Crystal record: CaSnCl4 (P4/nmm)

CaSnCl4 was derived from BaGeF4 (P4/nmm; itself made from BaSnF4 by substitution) by replacing F by Cl, then replacing Ba by Ca, then replacing Ge by Sn.

Method
We optimised the atoms and lattice with plane-wave rev-vdW-DF2 in VASP, keeping the symmetry. We then ran the hybrid HSE06 (VASP) on the result.

Computing times, on virtual CPUs of a shared server
Method | k-points | One run
rev-vdW-DF2 (VASP) | 5×5×2 | 3 min on 4 CPUs
HSE06 (VASP) | 3×3×1 | 4.3 min on 2 CPUs
One run is the wall time to compute the 12-atom cell from scratch, at fixed geometry with those k-points, plus any analysis of its bands, orbitals and charges, which differs between methods.

A machine-learned potential finds that this structure, once disturbed, distorts and gains at least 161 meV per atom. The HSE06 k-mesh misses a band edge, which was reached by a step of 0.43 eV along the rev-vdW-DF2 bands.

Structure
The crystal is tetragonal, P4/nmm (No. 129, origin choice 1), with a = 5.329 Å, c = 10.833 Å. Its sites are Cl 4f (0, 0, 0.1662), 2b (0, 0, 1/2), 2c (0, 1/2, 0.3357); Sn 2c (0, 1/2, 0.0966); Ca 2c (1/2, 0, 0.3968). Ca has 5 Cl at 2.89 to 2.90 Å; Sn has 5 Cl at 2.59 to 2.77 Å.

Properties
Property | rev-vdW-DF2 | HSE06
Band gap (eV) | 2.81 | 3.78
Formation energy (eV/atom) | −1.691 | n/a
Volume per atom (Å³) | 25.64 | n/a

In rev-vdW-DF2 the gap is indirect; the valence edge is mainly Cl p.